Relaxed structures: La4Se3O4

In La4Se3O4, every La atom was replaced by Ce, Pr or Nd. Each began in the structure of La4Se3O4, and the atoms and the lattice relaxed within its symmetry.

Ce4Se3O4 (Amm2), spin-polarized, relaxed in PBEsol (VASP):
{"group": "Amm2", "cell": {"a": 8.506, "b": 3.836, "c": 12.36}, "sites": [["Ce", "2a", 0, 0, 0.0137], ["Ce", "2b", 0.5, 0, 0.9905], ["Ce", "4c", 0.238, 0, 0.3114], ["O", "2a", 0, 0, 0.4197], ["O", "2b", 0.5, 0, 0.3769], ["O", "4c", 0.2501, 0, 0.9098], ["Se", "2a", 0, 0, 0.7139], ["Se", "4c", 0.3141, 0, 0.622]]}

Ce4Se3O4 (Amm2), held on the lattice of La4Se3O4, spin-polarized, relaxed in PBEsol (VASP):
{"group": "Amm2", "cell": {"a": 8.409, "b": 4.074, "c": 13.101}, "sites": [["Ce", "2a", 0, 0, 0.9966], ["Ce", "2b", 0.5, 0, 0.9867], ["Ce", "4c", 0.2397, 0, 0.3151], ["O", "2a", 0, 0, 0.4117], ["O", "2b", 0.5, 0, 0.3876], ["O", "4c", 0.2459, 0, 0.9094], ["Se", "2a", 0, 0, 0.6875], ["Se", "4c", 0.3415, 0, 0.6411]]}
